Relaxed structures: NbAu2

In NbAu2, a fraction x of the Nb atoms was replaced by Ta. Every composition used one cell of 9 atoms with 3 of these sites, and the atoms and the lattice relaxed.

NbAu2 (P6/mmm), relaxed in LDA (VASP):
{"group": "P6/mmm", "cell": {"a": 4.601, "c": 2.72}, "sites": [["Au", "2d", "1/3", "2/3", 0.5], ["Nb", "1a", 0, 0, 0]]}

NbAu2 (P6/mmm), relaxed in BEEF-vdW (VASP):
{"group": "P6/mmm", "cell": {"a": 4.72, "c": 2.779}, "sites": [["Au", "2d", "1/3", "2/3", 0.5], ["Nb", "1a", 0, 0, 0]]}

TaNb2Au6 (R-3m), relaxed in PBEsol (our DFT code):
{"group": "R-3m", "cell": {"a": 7.999, "c": 8.198}, "sites": [["Au", "18g", 0, 0.3334, 0.5], ["Nb", "6c", 0, 0, 0.3347], ["Ta", "3a", 0, 0, 0]]}

TaNb2Au6 (R-3m), relaxed in LDA (VASP):
{"group": "R-3m", "cell": {"a": 7.961, "c": 8.162}, "sites": [["Au", "18g", 0, 0.3335, 0.5], ["Nb", "6c", 0, 0, 0.3341], ["Ta", "3a", 0, 0, 0]]}

TaNb2Au6 (R-3m), relaxed in BEEF-vdW (VASP):
{"group": "R-3m", "cell": {"a": 8.165, "c": 8.345}, "sites": [["Au", "18g", 0, 0.3335, 0.5], ["Nb", "6c", 0, 0, 0.3348], ["Ta", "3a", 0, 0, 0]]}

TaNb2Au6 (R-3m), relaxed in HSE06 (our DFT code):
{"group": "R-3m", "cell": {"a": 8.061, "c": 8.196}, "sites": [["Au", "18g", 0, 0.3335, 0.5], ["Nb", "6c", 0, 0, 0.3353], ["Ta", "3a", 0, 0, 0]]}

Ta2NbAu6 (R-3m), relaxed in PBEsol (our DFT code):
{"group": "R-3m", "cell": {"a": 7.994, "c": 8.204}, "sites": [["Au", "18g", 0, 0.3333, 0.5], ["Nb", "3a", 0, 0, 0], ["Ta", "6c", 0, 0, 0.3321]]}

Ta2NbAu6 (R-3m), relaxed in BEEF-vdW (VASP):
{"group": "R-3m", "cell": {"a": 8.158, "c": 8.35}, "sites": [["Au", "18g", 0, 0.3332, 0.5], ["Nb", "3a", 0, 0, 0], ["Ta", "6c", 0, 0, 0.332]]}

Ta2NbAu6 (R-3m), relaxed in HSE06 (our DFT code):
{"group": "R-3m", "cell": {"a": 8.057, "c": 8.204}, "sites": [["Au", "18g", 0, 0.3333, 0.5], ["Nb", "3a", 0, 0, 0], ["Ta", "6c", 0, 0, 0.3314]]}

TaAu2 (P6/mmm), relaxed in BEEF-vdW (VASP):
{"group": "P6/mmm", "cell": {"a": 4.706, "c": 2.786}, "sites": [["Au", "2d", "1/3", "2/3", 0.5], ["Ta", "1a", 0, 0, 0]]}

TaAu2 (P6/mmm), relaxed in LDA (SIESTA):
{"group": "P6/mmm", "cell": {"a": 4.584, "c": 2.708}, "sites": [["Au", "2d", "1/3", "2/3", 0.5], ["Ta", "1a", 0, 0, 0]]}
